Relaxed structures: MoIrNi

Biaxial strain was applied to MoIrNi in the (001) plane. Positive strain is tensile. Indices refer to the conventional cell of the ordered crystal (P21/m). The atoms and the rest of the lattice relaxed, so that the only stress is the imposed one.

MoIrNi (P21/m), relaxed in PBEsol:
{"group": "P2_1/m", "cell": {"a": 4.589, "b": 4.292, "c": 4.631, "beta": 119.59}, "sites": [["Ir", "2e", 0.4918, 0.75, 0.825], ["Mo", "2e", 0.1816, 0.75, 0.184], ["Ni", "2e", 0.1568, 0.25, 0.5013]]}

MoIrNi (P21/m), relaxed in HSE06:
{"group": "P2_1/m", "cell": {"a": 4.589, "b": 4.298, "c": 4.613, "beta": 119.45}, "sites": [["Ir", "2e", 0.494, 0.75, 0.825], ["Mo", "2e", 0.187, 0.75, 0.1859], ["Ni", "2e", 0.1548, 0.25, 0.503]]}

MoIrNi (P21/m), relaxed in HSEsol:
{"group": "P2_1/m", "cell": {"a": 4.554, "b": 4.267, "c": 4.585, "beta": 119.4}, "sites": [["Ir", "2e", 0.4927, 0.75, 0.8248], ["Mo", "2e", 0.1855, 0.75, 0.186], ["Ni", "2e", 0.1555, 0.25, 0.5029]]}

MoIrNi (P21/m), -0.5% biaxial strain in the (001) plane, relaxed in r2SCAN:
{"group": "P2_1/m", "cell": {"a": 4.588, "b": 4.29, "c": 4.657, "beta": 119.32}, "sites": [["Ir", "2e", 0.4897, 0.75, 0.8235], ["Mo", "2e", 0.1817, 0.75, 0.185], ["Ni", "2e", 0.1567, 0.25, 0.5028]]}

MoIrNi (P21/m), -0.5% biaxial strain in the (001) plane, relaxed in PBEsol:
{"group": "P2_1/m", "cell": {"a": 4.566, "b": 4.27, "c": 4.641, "beta": 119.34}, "sites": [["Ir", "2e", 0.49, 0.75, 0.8242], ["Mo", "2e", 0.1803, 0.75, 0.1847], ["Ni", "2e", 0.1576, 0.25, 0.5013]]}

MoIrNi (P21/m), -0.5% biaxial strain in the (001) plane, relaxed in HSE06:
{"group": "P2_1/m", "cell": {"a": 4.566, "b": 4.277, "c": 4.623, "beta": 119.19}, "sites": [["Ir", "2e", 0.4922, 0.75, 0.8243], ["Mo", "2e", 0.1855, 0.75, 0.1865], ["Ni", "2e", 0.1558, 0.25, 0.5031]]}

MoIrNi (P21/m), -0.5% biaxial strain in the (001) plane, relaxed in HSEsol:
{"group": "P2_1/m", "cell": {"a": 4.531, "b": 4.246, "c": 4.596, "beta": 119.14}, "sites": [["Ir", "2e", 0.4909, 0.75, 0.8241], ["Mo", "2e", 0.1841, 0.75, 0.1866], ["Ni", "2e", 0.1565, 0.25, 0.5029]]}

MoIrNi (P21/m), -1% biaxial strain in the (001) plane, relaxed in r2SCAN:
{"group": "P2_1/m", "cell": {"a": 4.565, "b": 4.269, "c": 4.669, "beta": 119.05}, "sites": [["Ir", "2e", 0.4878, 0.75, 0.8227], ["Mo", "2e", 0.1802, 0.75, 0.1856], ["Ni", "2e", 0.1576, 0.25, 0.5028]]}

MoIrNi (P21/m), -1% biaxial strain in the (001) plane, relaxed in PBEsol:
{"group": "P2_1/m", "cell": {"a": 4.543, "b": 4.249, "c": 4.654, "beta": 119.07}, "sites": [["Ir", "2e", 0.4882, 0.75, 0.8233], ["Mo", "2e", 0.1789, 0.75, 0.1853], ["Ni", "2e", 0.1585, 0.25, 0.5013]]}

MoIrNi (P21/m), -1% biaxial strain in the (001) plane, relaxed in HSE06:
{"group": "P2_1/m", "cell": {"a": 4.543, "b": 4.255, "c": 4.635, "beta": 118.92}, "sites": [["Ir", "2e", 0.4902, 0.75, 0.8236], ["Mo", "2e", 0.1839, 0.75, 0.1871], ["Ni", "2e", 0.1569, 0.25, 0.5031]]}

MoIrNi (P21/m), -1% biaxial strain in the (001) plane, relaxed in HSEsol:
{"group": "P2_1/m", "cell": {"a": 4.509, "b": 4.225, "c": 4.608, "beta": 118.87}, "sites": [["Ir", "2e", 0.4889, 0.75, 0.8233], ["Mo", "2e", 0.1825, 0.75, 0.1873], ["Ni", "2e", 0.1575, 0.25, 0.5028]]}

MoIrNi (P21/m), -1.5% biaxial strain in the (001) plane, relaxed in r2SCAN:
{"group": "P2_1/m", "cell": {"a": 4.542, "b": 4.247, "c": 4.683, "beta": 118.78}, "sites": [["Ir", "2e", 0.486, 0.75, 0.8218], ["Mo", "2e", 0.1788, 0.75, 0.1862], ["Ni", "2e", 0.1585, 0.25, 0.5027]]}

MoIrNi (P21/m), -1.5% biaxial strain in the (001) plane, relaxed in PBEsol:
{"group": "P2_1/m", "cell": {"a": 4.52, "b": 4.228, "c": 4.667, "beta": 118.8}, "sites": [["Ir", "2e", 0.4863, 0.75, 0.8224], ["Mo", "2e", 0.1776, 0.75, 0.1859], ["Ni", "2e", 0.1593, 0.25, 0.5012]]}

MoIrNi (P21/m), -1.5% biaxial strain in the (001) plane, relaxed in HSE06:
{"group": "P2_1/m", "cell": {"a": 4.52, "b": 4.234, "c": 4.648, "beta": 118.64}, "sites": [["Ir", "2e", 0.4881, 0.75, 0.8228], ["Mo", "2e", 0.1823, 0.75, 0.1877], ["Ni", "2e", 0.1579, 0.25, 0.5029]]}

MoIrNi (P21/m), -1.5% biaxial strain in the (001) plane, relaxed in HSEsol:
{"group": "P2_1/m", "cell": {"a": 4.486, "b": 4.203, "c": 4.622, "beta": 118.59}, "sites": [["Ir", "2e", 0.4868, 0.75, 0.8224], ["Mo", "2e", 0.1809, 0.75, 0.188], ["Ni", "2e", 0.1585, 0.25, 0.5026]]}

MoIrNi (P21/m), -1.5% biaxial strain in the (001) plane, other dimensions held, relaxed in r2SCAN:
{"group": "P2_1/m", "cell": {"a": 4.542, "b": 4.247, "c": 4.629, "beta": 119.21}, "sites": [["Ir", "2e", 0.4878, 0.75, 0.8229], ["Mo", "2e", 0.1792, 0.75, 0.1848], ["Ni", "2e", 0.1577, 0.25, 0.5025]]}

MoIrNi (P21/m), -1.5% biaxial strain in the (001) plane, other dimensions held, relaxed in PBEsol:
{"group": "P2_1/m", "cell": {"a": 4.52, "b": 4.228, "c": 4.614, "beta": 119.22}, "sites": [["Ir", "2e", 0.4882, 0.75, 0.8235], ["Mo", "2e", 0.178, 0.75, 0.1845], ["Ni", "2e", 0.1585, 0.25, 0.5012]]}

MoIrNi (P21/m), -1.5% biaxial strain in the (001) plane, other dimensions held, relaxed in HSE06:
{"group": "P2_1/m", "cell": {"a": 4.52, "b": 4.234, "c": 4.597, "beta": 119.08}, "sites": [["Ir", "2e", 0.49, 0.75, 0.8238], ["Mo", "2e", 0.1826, 0.75, 0.1862], ["Ni", "2e", 0.157, 0.25, 0.5027]]}

MoIrNi (P21/m), -1.5% biaxial strain in the (001) plane, other dimensions held, relaxed in HSEsol:
{"group": "P2_1/m", "cell": {"a": 4.486, "b": 4.203, "c": 4.569, "beta": 119.03}, "sites": [["Ir", "2e", 0.4888, 0.75, 0.8235], ["Mo", "2e", 0.1813, 0.75, 0.1863], ["Ni", "2e", 0.1576, 0.25, 0.5025]]}
